Relaxed structures: GaBPAs

One point defect at a time was put into strained GaBPAs: P vacancy; B-on-As antisite. The perfect cell has 28 atoms. Its lattice was held, and the atoms relaxed.

GaBPAs (R3m), under -1.2% of biaxial strain in the (0001) plane (on the ordered crystal's own axes), relaxed in LDA (GPAW):
{"group": "R3m", "cell": {"a": 3.56, "c": 17.892}, "sites": [["As", "3a", 0, 0, 0.6344], ["B", "3a", 0, 0, 0.0042], ["Ga", "3a", 0, 0, 0.4991], ["P", "3a", 0, 0, 0.1124]]}

GaBPAs (R3m), under -1.2% of biaxial strain in the (0001) plane (on the ordered crystal's own axes), relaxed in SCAN+rVV10 (VASP):
{"group": "R3m", "cell": {"a": 3.56, "c": 17.956}, "sites": [["As", "3a", 0, 0, 0.6338], ["B", "3a", 0, 0, 0.0045], ["Ga", "3a", 0, 0, 0.4985], ["P", "3a", 0, 0, 0.1131]]}

A neutral P vacancy in GaBPAs (R3m), under -1.2% of biaxial strain in the (0001) plane (on the ordered crystal's own axes), 28-atom cell, spin-polarized, relaxed in PBEsol (VASP):
{"group": "R3", "cell": {"a": 9.42, "c": 17.977}, "sites": [["As", "3a", 0, 0, 0.649], ["As", "9b", 0.0466, 0.8104, 0.3186], ["As", "9b", 0.1453, 0.4302, 0.6513], ["B", "3a", 0, 0, 0.2906], ["B", "9b", 0.0502, 0.8114, 0.9464], ["B", "9b", 0.1422, 0.4255, 0.2806], ["Ga", "3a", 0, 0, 0.7857], ["Ga", "9b", 0.0626, 0.8157, 0.4548], ["Ga", "9b", 0.1826, 0.4808, 0.7894], ["P", "9b", 0.0641, 0.8127, 0.8379], ["P", "9b", 0.1435, 0.4133, 0.1717]]}

A neutral P vacancy in GaBPAs (R3m), under -1.2% of biaxial strain in the (0001) plane (on the ordered crystal's own axes), 28-atom cell, spin-polarized, relaxed in LDA (GPAW):
{"group": "R3", "cell": {"a": 9.42, "c": 17.892}, "sites": [["As", "3a", 0, 0, 0.6486], ["As", "9b", 0.0465, 0.8107, 0.3181], ["As", "9b", 0.1454, 0.4303, 0.6512], ["B", "3a", 0, 0, 0.2912], ["B", "9b", 0.0504, 0.8116, 0.9465], ["B", "9b", 0.1421, 0.4253, 0.2807], ["Ga", "3a", 0, 0, 0.7853], ["Ga", "9b", 0.0627, 0.8157, 0.4545], ["Ga", "9b", 0.1837, 0.4822, 0.7892], ["P", "9b", 0.0648, 0.8131, 0.8383], ["P", "9b", 0.1432, 0.4127, 0.1721]]}

A neutral P vacancy in GaBPAs (R3m), under -1.2% of biaxial strain in the (0001) plane (on the ordered crystal's own axes), 28-atom cell, spin-polarized, relaxed in SCAN+rVV10 (VASP):
{"group": "R3", "cell": {"a": 9.42, "c": 17.956}, "sites": [["As", "3a", 0, 0, 0.6493], ["As", "9b", 0.0468, 0.8102, 0.3192], ["As", "9b", 0.1453, 0.4303, 0.6513], ["B", "3a", 0, 0, 0.2918], ["B", "9b", 0.0503, 0.8112, 0.9461], ["B", "9b", 0.1422, 0.4253, 0.2805], ["Ga", "3a", 0, 0, 0.7858], ["Ga", "9b", 0.0613, 0.8157, 0.4548], ["Ga", "9b", 0.1816, 0.4791, 0.7888], ["P", "9b", 0.0628, 0.8115, 0.8377], ["P", "9b", 0.143, 0.4136, 0.1717]]}

A neutral B-on-As antisite in GaBPAs (R3m), under -1.2% of biaxial strain in the (0001) plane (on the ordered crystal's own axes), 28-atom cell, relaxed in PBEsol (VASP):
{"group": "R3", "cell": {"a": 9.42, "c": 17.977}, "sites": [["As", "9b", 0.0509, 0.8064, 0.889], ["As", "9b", 0.1415, 0.4223, 0.2239], ["B", "3a", 0, 0, 0.2174], ["B", "3a", 0, 0, 0.854], ["B", "9b", 0.0498, 0.8134, 0.5198], ["B", "9b", 0.1673, 0.4595, 0.8563], ["Ga", "3a", 0, 0, 0.3359], ["Ga", "9b", 0.0471, 0.8068, 0.0242], ["Ga", "9b", 0.1401, 0.4252, 0.3596], ["P", "3a", 0, 0, 0.7462], ["P", "9b", 0.0454, 0.8186, 0.4113], ["P", "9b", 0.1461, 0.433, 0.7481]]}

A neutral B-on-As antisite in GaBPAs (R3m), under -1.2% of biaxial strain in the (0001) plane (on the ordered crystal's own axes), 28-atom cell, relaxed in LDA (GPAW):
{"group": "R3", "cell": {"a": 9.42, "c": 17.892}, "sites": [["As", "9b", 0.0507, 0.8061, 0.8887], ["As", "9b", 0.1417, 0.4223, 0.2237], ["B", "3a", 0, 0, 0.2169], ["B", "3a", 0, 0, 0.8542], ["B", "9b", 0.0498, 0.8135, 0.5201], ["B", "9b", 0.1677, 0.4598, 0.8562], ["Ga", "3a", 0, 0, 0.3355], ["Ga", "9b", 0.0471, 0.8066, 0.0238], ["Ga", "9b", 0.1402, 0.425, 0.3593], ["P", "3a", 0, 0, 0.7468], ["P", "9b", 0.0452, 0.819, 0.412], ["P", "9b", 0.146, 0.4331, 0.7486]]}

A neutral B-on-As antisite in GaBPAs (R3m), under -1.2% of biaxial strain in the (0001) plane (on the ordered crystal's own axes), 28-atom cell, relaxed in SCAN+rVV10 (VASP):
{"group": "R3", "cell": {"a": 9.42, "c": 17.956}, "sites": [["As", "9b", 0.0504, 0.8065, 0.8895], ["As", "9b", 0.1419, 0.4228, 0.224], ["B", "3a", 0, 0, 0.2181], ["B", "3a", 0, 0, 0.8536], ["B", "9b", 0.0499, 0.8133, 0.5196], ["B", "9b", 0.167, 0.459, 0.8559], ["Ga", "3a", 0, 0, 0.3371], ["Ga", "9b", 0.0467, 0.8072, 0.0245], ["Ga", "9b", 0.1402, 0.4253, 0.3594], ["P", "3a", 0, 0, 0.7459], ["P", "9b", 0.0457, 0.8174, 0.4111], ["P", "9b", 0.1457, 0.4327, 0.7478]]}
